Computed properties of MgCuSnGeO6 (R3)

MgCuSnGeO6 was modelled from MgZnGe2O6 (R3; itself made from MgGeO3 by substitution) by replacing 50% of the Ge by Sn in an ordered pattern, then replacing Zn by Cu.

Structure relaxed by PBEsol in the program VASP. Relaxed separately: the machine-learned potential SevenNet-l3i5.

Computing times, on virtual CPUs of a shared server
Method | k-points | One run
PBEsol (VASP) | 8×8×8 | 4.7 min on 4 CPUs
TPSS (VASP) | 8×8×8 | 9.6 min on 8 CPUs
SevenNet-l3i5 | n/a | 1.1 s on 1 CPU
One run is the wall time to compute the 10-atom cell from scratch, at fixed geometry with those k-points, plus any analysis of its bands, orbitals and charges, which differs between methods.

A machine-learned potential finds that this structure, once disturbed, distorts and gains at least 9 meV per atom. The density of states is a broadened average over interpolated bands, and can be 20% or more from the value at the Fermi level itself. PBEsol often misses the gap of magnetic compounds like this one. Bulk MgCuSnGeO6 was computed with parallel spins. At its relaxed geometry under PBEsol, one antiparallel start ends about 35 meV per magnetic atom higher, and no other order was tried.

The crystal is trigonal (R3). Its primitive cell in POSCAR format:
MgCuSnGeO6
1.0
-2.5639 -1.4802 -4.6206
0 2.9605 -4.6206
2.5639 -1.4802 -4.6206
O Mg Cu Sn Ge
6 1 1 1 1
Direct
0.469 0.7474 0.048
0.048 0.469 0.7474
0.7474 0.048 0.469
0.5763 0.2148 0.9523
0.2148 0.9523 0.5763
0.9523 0.5763 0.2148
0.3556 0.3556 0.3556
0.6413 0.6413 0.6413
0.1469 0.1469 0.1469
0.8484 0.8484 0.8484

Property | PBEsol | SevenNet-l3i5
Formation energy (eV/atom) | −1.695 | −1.576
Spin moment per atom (μB) | 0.10 | n/a
Volume per atom (Å³) | 10.52 | 10.91
Density of states at E_F (states/eV per atom) | 0.41 | n/a

It has no band gap in PBEsol, and the states at the Fermi level are mainly Cu d and O p.

At 0 K, SevenNet-l3i5 finds it unstable against strain.